Crystal record: TaMoRu3Ag3 (P-6m2)

This crystal was modelled from TaMoRu3Pt3 (P-6m2; itself made from TaMoCo6 by substitution) by replacing Pt by Ag.

How was it computed?
Structure relaxed by r2SCAN in our DFT code. Also run on that structure: the hybrid HSE06 (our DFT code). Relaxed separately: PBEsol (our DFT code) and the machine-learned potential PET-OMAD-S.

Computing times, on virtual CPUs of a shared AMD EPYC server
Method | k-points | One run
r2SCAN (our DFT code) | 9×9×9 | 96 s on 1 CPU
PBEsol (our DFT code) | 9×9×9 | 60 s on 1 CPU
r2SCAN+D3(BJ) (our DFT code) | 9×9×9 | 66 s on 1 CPU
OFR2 (VASP) | 9×9×9 | not given
HSE06 (our DFT code) | 7×7×7 | 57 s on 8 CPUs
PET-OMAD-S | n/a | under 1 s on 1 CPU
PBEsol+DMFT (w2dynamics) | 10×10×10 | not given
One run is the wall time to compute the 8-atom cell from scratch, at fixed geometry with those k-points, plus any analysis of its bands, orbitals and charges, which differs between methods. DMFT's k-points and times are for primitive cells, which can have fewer atoms, and one run covers its bands and all the iterations of its loop.

A machine-learned potential finds that this structure, once disturbed, distorts and gains at least 6 meV per atom. HSE06 tends to make a metal's bands too wide and its moments too large, so a GGA is often nearer to measurement. The density of states is a broadened average over interpolated bands, and can be 20% or more from the value at the Fermi level itself.

What does the calculation predict?
Property | r2SCAN | HSE06 | PBEsol | PET-OMAD-S
Formation energy (eV/atom) | 0.319 | n/a | 0.276 | 0.290
Volume per atom (Å³) | 15.30 | n/a | 15.02 | 14.96
Bulk modulus (GPa) | n/a | n/a | 238 | 245
Density of states at E_F (states/eV per atom) | 0.79 | 0.60 | 0.81 | n/a
Shear modulus (GPa) | n/a | n/a | 87 | 85
Debye temperature from elasticity (K) | n/a | n/a | 357 | 354
Highest phonon at Γ (cm⁻¹) | n/a | n/a | 245 | 242

It has no band gap in r2SCAN. It has none in HSE06 either. Dynamical mean-field theory (PBEsol+DMFT in w2dynamics; U = 3.2 eV and J = 0.53 eV on Mo d; U = 4.7 eV and J = 0.62 eV on Ru d) describes the paramagnet at 600 K. Such results depend on U and J. The paramagnet is a Fermi liquid. It has a mass enhancement of 1.2 and no large unscreened d moment.

What is known of its stability?
At 0 K, PBEsol finds it unstable, with imaginary vibration at the zone centre (down to 68i cm⁻¹). In r2SCAN it is unstable against its elements.

Where are the atoms?
The crystal is hexagonal (P-6m2). Its primitive cell in fractional coordinates:
a, b, c = 5.597, 5.597, 4.512 Å; α, β, γ = 90°, 90°, 120°
Mo 0 0 0
Ru 0.8347 0.1653 0.5
Ru 0.8347 0.6694 0.5
Ru 0.3306 0.1653 0.5
Ta 0.3333 0.6667 0.5
Ag 0.5027 0.4973 0
Ag 0.5027 0.0054 0
Ag 0.9946 0.4973 0